Relaxed structures: InGa2AlO6

One point defect at a time was put into InGa2AlO6: O vacancy (next to 2 Al); O vacancy (next to 1 Ga); In-on-Ga antisite (4-fold site). The perfect cell has 30 atoms. Its lattice was held, and the atoms relaxed.

InGa2AlO6 (Cm), relaxed in PBE (VASP):
{"group": "Cm", "cell": {"a": 12.714, "b": 3.147, "c": 5.939, "beta": 102.44}, "sites": [["Al", "2a", 0.406, 0.5, 0.2032], ["Ga", "2a", 0.0851, 0, 0.7933], ["Ga", "2a", 0.3461, 0, 0.6935], ["In", "2a", 0.1547, 0.5, 0.3202], ["O", "2a", 0.0053, 0.5, 0.7354], ["O", "2a", 0.1648, 0, 0.0893], ["O", "2a", 0.1788, 0, 0.5854], ["O", "2a", 0.3345, 0.5, 0.4389], ["O", "2a", 0.3469, 0.5, 0.8985], ["O", "2a", 0.4778, 0, 0.2422]]}

A neutral O vacancy (next to 2 Al) in InGa2AlO6 (Cm), 30-atom cell, relaxed in PBE (VASP):
29
Lattice="-1.3559 -3.1474 5.782 -5.0006 -1.5737 -5.8657 6.3565 -4.7211 0.0837" pbc="T T T"
O 0.883 -4.714 -4.216
Ga -3.476 -3.204 -4.024
O -1.501 -3.17 -3.403
O -3.708 -4.72 -2.667
O 2.645 -6.249 -2.482
In -1.563 -1.592 -1.882
In -0.939 -4.718 -1.773
O 0.605 -7.905 -1.37
Al -4.831 -4.727 -1.247
Al 1.476 -3.059 -1.167
Al 1.485 -6.381 -1.126
O -1.967 -6.239 -0.594
O -1.978 -3.204 -0.584
O 4.373 -4.716 -0.479
O 1.766 -6.26 0.621
O -4.57 -4.742 0.553
O 1.791 -3.174 0.566
Ga -1.42 -6.284 1.156
Ga -1.406 -3.148 1.166
Ga 4.965 -4.73 1.251
O -0.446 -4.722 1.477
O -0.453 -1.581 1.515
Ga 1.505 -7.881 1.796
Ga 1.528 -4.663 1.862
O -2.878 -3.145 2.36
O 3.514 -4.701 2.465
O 1.299 -6.323 3.272
In 3.451 -6.277 3.978
O -0.76 -4.682 4.37

A neutral O vacancy (next to 1 Ga) in InGa2AlO6 (Cm), 30-atom cell, relaxed in PBE (VASP):
29
Lattice="-1.3559 -3.1474 5.782 -5.0006 -1.5737 -5.8657 6.3565 -4.7211 0.0837" pbc="T T T"
O 0.889 -4.755 -4.287
Ga -3.449 -3.136 -4.061
O -1.486 -3.08 -3.373
O -3.647 -4.716 -2.6
O 2.705 -6.257 -2.457
In -1.519 -4.717 -1.923
In -1.579 -1.471 -1.708
O 0.611 -7.886 -1.401
O 0.593 -4.715 -1.391
Al 1.429 -6.296 -1.161
Al -4.863 -4.724 -1.237
Al 1.448 -3.143 -1.157
O -1.947 -6.301 -0.557
O -1.947 -3.168 -0.52
O -4.537 -4.717 0.538
O 1.815 -6.303 0.604
O 1.854 -3.149 0.599
Ga 4.924 -4.742 1.002
Ga -1.381 -6.294 1.203
Ga -1.34 -3.153 1.219
O -0.395 -4.735 1.534
O -0.42 -1.552 1.51
Ga 1.51 -7.881 1.808
Ga 1.571 -4.723 1.787
O 3.527 -4.753 2.395
O -2.836 -3.16 2.388
O 1.354 -6.34 3.306
In 3.468 -6.334 4.016
O -0.737 -4.71 4.385

A neutral In-on-Ga antisite (4-fold site) in InGa2AlO6 (Cm), 30-atom cell, relaxed in PBE (VASP):
30
Lattice="-1.3559 -3.1474 5.782 -5.0006 -1.5737 -5.8657 6.3565 -4.7211 0.0837" pbc="T T T"
O 0.943 -4.716 -4.244
Ga -3.416 -3.112 -4.083
O -1.489 -3.15 -3.454
O -3.68 -4.747 -2.618
O 2.691 -6.266 -2.511
In -1.547 -4.735 -1.928
In -1.551 -1.559 -1.893
O 0.602 -7.872 -1.382
O 0.585 -4.724 -1.382
Al 1.477 -6.298 -1.156
Al -4.87 -4.717 -1.237
Al 1.459 -3.146 -1.17
O -2.11 -3.158 -0.688
O -1.997 -6.281 -0.552
O 4.359 -4.727 -0.432
O -4.486 -4.696 0.519
O 1.854 -6.313 0.608
O 1.748 -3.152 0.612
In -1.281 -3.147 1.143
Ga -1.37 -6.337 1.158
Ga 4.997 -4.681 1.27
O -0.352 -4.881 1.597
O -0.336 -1.421 1.592
Ga 1.544 -7.867 1.812
Ga 1.572 -4.756 1.804
O 3.52 -4.736 2.446
O -2.9 -3.13 2.434
O 1.348 -6.297 3.299
In 3.456 -6.297 4.024
O -0.77 -4.713 4.415
